Computed properties of Nb2NiAl3 (P63/mmc)

The starting structure is a calculated one from the Open Quantum Materials Database.

r2SCAN: meta-GGA DFT (our DFT code), gave the structure
HSE06: hybrid DFT (our DFT code), relaxed for itself
PBEsol: plane-wave DFT (our DFT code), relaxed for itself

Computing times, on virtual CPUs of a shared AMD EPYC server
Method | k-points | One run
r2SCAN (our DFT code) | 7×7×4 | 35 s on 1 CPU
PBEsol (our DFT code) | 7×7×4 | 24 s on 1 CPU
r2SCAN+rVV10 (VASP) | 7×7×4 | not given
OFR2 (VASP) | 7×7×4 | not given
HSE06 (our DFT code) | 7×7×4 | 35 s on 6 CPUs
PBEsol+DMFT (w2dynamics) | 8×8×4 | not given
One run is the wall time to compute the 12-atom cell from scratch, at fixed geometry with those k-points, plus any analysis of its bands, orbitals and charges, which differs between methods. DMFT's k-points and times are for primitive cells, which can have fewer atoms, and one run covers its bands and all the iterations of its loop.

The properties listed below are for a state with no moment on Ni. The resistivity is only the part that phonons cause in a perfect, ordered crystal, by the Boltzmann equation with harmonic phonons and no thermal expansion. In tests, half of 74 compounds measured 1.1 to 2 times r2SCAN's value, or 1.2 to 2.1 times PBEsol's, in part from their defects. A quarter measured more, carbides often several times as much, and a few about a third less than was computed. The mean over directions is the inverse of the mean conductivity, and is near a polycrystal's value. HSE06 tends to make a metal's bands too wide and its moments too large, so a GGA is often nearer to measurement.

Property | Method and value
Formation energy (eV/atom) | r2SCAN gives −0.581, HSE06 gives −0.591, PBEsol gives −0.521
Volume per atom (Å³) | r2SCAN gives 14.78, HSE06 gives 14.70, PBEsol gives 14.59
Resistivity from phonons at 300 K (mean over directions), in μΩ cm | r2SCAN gives 17.6, PBEsol gives 19.2
Bulk modulus (GPa) | HSE06 gives 170, PBEsol gives 168

It has no band gap in r2SCAN, and the states at the Fermi level are mainly Nb d and Ni d. It has none in HSE06 either. Dynamical mean-field theory (PBEsol+DMFT in w2dynamics; U = 3 eV and J = 0.48 eV on Nb d; U = 8.5 eV and J = 0.93 eV on Ni d) describes the paramagnet at 600 K. Such results depend on U and J. The paramagnet is a Fermi liquid. It has a mass enhancement of 1.1 and no large unscreened d moment.

At 0 K, r2SCAN finds no imaginary vibration in a supercell of 96 atoms.

The crystal is hexagonal (P63/mmc). Its primitive cell in extended XYZ format, in Å:
12
Lattice="5.126 0 0 -2.563 4.4392 0 0 0 7.795" pbc="T T T"
Al 2.563 2.951 1.949
Al 0 1.488 5.846
Al -1.274 3.695 5.846
Al 3.837 0.744 1.949
Al 1.289 0.744 1.949
Al 1.274 3.695 5.846
Ni 0 0 0
Ni 0 0 3.898
Nb 0 2.959 0.545
Nb 2.563 1.48 7.25
Nb 2.563 1.48 4.442
Nb 0 2.959 3.353